Relaxed structures: MgHfZr6

One point defect at a time was put into MgHfZr6: Mg-on-Zr antisite (next to 4 Hf and 8 Zr); Zr-on-Hf antisite. The perfect cell has 32 atoms. Its lattice was held, and the atoms relaxed.

MgHfZr6 (P4/mmm), relaxed in r2SCAN+D3(BJ)+SOC:
{"group": "P4/mmm", "cell": {"a": 4.481, "c": 8.941}, "sites": [["Hf", "1b", 0, 0, 0.5], ["Mg", "1a", 0, 0, 0], ["Zr", "1c", 0.5, 0.5, 0], ["Zr", "1d", 0.5, 0.5, 0.5], ["Zr", "4i", 0, 0.5, 0.2512]]}

A neutral Mg-on-Zr antisite (next to 4 Hf and 8 Zr) in MgHfZr6 (P4/mmm), 32-atom cell, relaxed in r2SCAN:
{"group": "I4/mmm", "cell": {"a": 9.016, "c": 18.019}, "sites": [["Hf", "8h", 0.2495, 0.2495, 0], ["Mg", "2b", 0, 0, 0.5], ["Mg", "8f", 0.25, 0.25, 0.25], ["Zr", "2a", 0, 0, 0], ["Zr", "4c", 0, 0.5, 0], ["Zr", "4d", 0, 0.5, 0.25], ["Zr", "4e", 0, 0, 0.2487], ["Zr", "16n", 0, 0.2483, 0.3755], ["Zr", "16n", 0, 0.25, 0.1239]]}

A neutral Mg-on-Zr antisite (next to 4 Hf and 8 Zr) in MgHfZr6 (P4/mmm), 32-atom cell, relaxed in PBEsol:
{"group": "I4/mmm", "cell": {"a": 8.897, "c": 17.731}, "sites": [["Hf", "8h", 0.2496, 0.2496, 0], ["Mg", "2b", 0, 0, 0.5], ["Mg", "8f", 0.25, 0.25, 0.25], ["Zr", "2a", 0, 0, 0], ["Zr", "4c", 0, 0.5, 0], ["Zr", "4d", 0, 0.5, 0.25], ["Zr", "4e", 0, 0, 0.2491], ["Zr", "16n", 0, 0.2483, 0.3759], ["Zr", "16n", 0, 0.2496, 0.1242]]}

A neutral Mg-on-Zr antisite (next to 4 Hf and 8 Zr) in MgHfZr6 (P4/mmm), 32-atom cell, relaxed in r2SCAN+D3(BJ)+SOC:
{"group": "I4/mmm", "cell": {"a": 8.961, "c": 17.883}, "sites": [["Hf", "8h", 0.2499, 0.2499, 0], ["Mg", "2b", 0, 0, 0.5], ["Mg", "8f", 0.25, 0.25, 0.25], ["Zr", "2a", 0, 0, 0], ["Zr", "4c", 0, 0.5, 0], ["Zr", "4d", 0, 0.5, 0.25], ["Zr", "4e", 0, 0, 0.2486], ["Zr", "16n", 0, 0.2481, 0.3755], ["Zr", "16n", 0, 0.25, 0.1241]]}

A neutral Zr-on-Hf antisite in MgHfZr6 (P4/mmm), 32-atom cell, relaxed in r2SCAN:
{"group": "I4/mmm", "cell": {"a": 9.016, "c": 18.019}, "sites": [["Hf", "2b", 0, 0, 0.5], ["Hf", "4c", 0, 0.5, 0], ["Mg", "4d", 0, 0.5, 0.25], ["Mg", "4e", 0, 0, 0.2499], ["Zr", "2a", 0, 0, 0], ["Zr", "8f", 0.25, 0.25, 0.25], ["Zr", "8h", 0.249, 0.249, 0.5], ["Zr", "16n", 0, 0.2504, 0.3759], ["Zr", "16n", 0, 0.2512, 0.1245]]}

A neutral Zr-on-Hf antisite in MgHfZr6 (P4/mmm), 32-atom cell, relaxed in PBEsol:
{"group": "I4/mmm", "cell": {"a": 8.897, "c": 17.731}, "sites": [["Hf", "2b", 0, 0, 0.5], ["Hf", "4c", 0, 0.5, 0], ["Mg", "4d", 0, 0.5, 0.25], ["Mg", "4e", 0, 0, 0.25], ["Zr", "2a", 0, 0, 0], ["Zr", "8f", 0.25, 0.25, 0.25], ["Zr", "8h", 0.2491, 0.2491, 0.5], ["Zr", "16n", 0, 0.2503, 0.3758], ["Zr", "16n", 0, 0.2509, 0.1245]]}

A neutral Zr-on-Hf antisite in MgHfZr6 (P4/mmm), 32-atom cell, relaxed in r2SCAN+D3(BJ)+SOC:
{"group": "I4/mmm", "cell": {"a": 8.961, "c": 17.883}, "sites": [["Hf", "2b", 0, 0, 0.5], ["Hf", "4c", 0, 0.5, 0], ["Mg", "4d", 0, 0.5, 0.25], ["Mg", "4e", 0, 0, 0.2499], ["Zr", "2a", 0, 0, 0], ["Zr", "8f", 0.25, 0.25, 0.25], ["Zr", "8h", 0.249, 0.249, 0.5], ["Zr", "16n", 0, 0.2504, 0.3756], ["Zr", "16n", 0, 0.2513, 0.1248]]}
